Crystal record: Mg2CrTl5B2 (P4/mbm)

The starting structure is that of Mg2VIr5B2 (P4/mbm), with V replaced by Cr, and Ir replaced by Tl.

VASP relaxed the atoms and the lattice in PBE, with PBE PAW potentials (B, Mg, Cr_pv, Tl_d), a 520 eV cutoff, Gaussian smearing of 0.1 eV and 3×3×8 k-points along the computed cell's own vectors. The spins are collinear and spin–orbit coupling is left out, so no moment has an orbital part. An atom's moment is the part within a sphere round it, so the atoms' moments needn't add up to the cell's. In a test, such moments on V to Ni lay typically 0.2 to 0.4 μB from measured ordered moments. In a test, a search of spin orders like the one below ended with antiparallel spins for three in four known antiferromagnets, and with parallel ones for seven in eight ferromagnets.

Computing times, on virtual CPUs of a shared Intel Xeon server
Method | k-points | Work | Runs | Total CPU time
PBE (VASP) | 3×3×8 | 1 cell of 20 atoms, relaxed | 5 | 2.6 h
A total includes any relaxation, mostly from another method's geometry, and further runs for band edges, spin states, other properties or references, whose cells and meshes can differ.

A machine-learned potential finds that the relaxed structure, once disturbed, distorts and gains about 163 meV per atom or more. The atoms moved far, or the cell changed much in shape, as it relaxed. So its bonds may not be those of the starting structure. The PBE formation energy is against the pure elements, each relaxed by the same method, and has no fitted corrections. In a test on known compounds, such values lay typically 0.05 eV per atom from measured enthalpies, and over 0.18 in one case of ten.

The crystal is tetragonal, P4/mbm (No. 127), with a = 11.151 Å, c = 3.639 Å. These and the sites are of the conventional cell, and the computed one has 20 atoms.

Element | Site | Position | Spin moment in PBE (μB)
B | 4g | 0.1937, 0.3063, 0 | −0.03
Mg | 4g | 0.3435, 0.1565, 0 | 0.00
Cr | 2a | 0, 0, 0 | 3.86
Tl | 2c | 0, 1/2, 1/2 | 0.00
Tl | 8j | 0.0811, 0.2033, 1/2 | −0.01

Property | Method and value
Net spin moment of the 20-atom cell | PBE gives 8.18 μB
Formation energy | PBE gives 0.714 eV/atom
Volume | PBE gives 22.62 Å³ per atom

In PBE the state given has parallel spins, and no gap or one of under 0.1 eV. Its spins started with sizes of 3 μB on Cr. The crystal was first relaxed from a start with parallel spins, and one other pattern of signs was then tried at that geometry. The first state is the one given. The other had antiparallel spins that cancel, and lay 78 meV per atom of Cr above it. An order that wasn't tried may lie lower. The relaxation kept the symmetry of the atoms and their starting spins. Any distortions of under 0.02 Å were then averaged out.

As the formation energy is positive, the crystal is unstable against its elements in this method.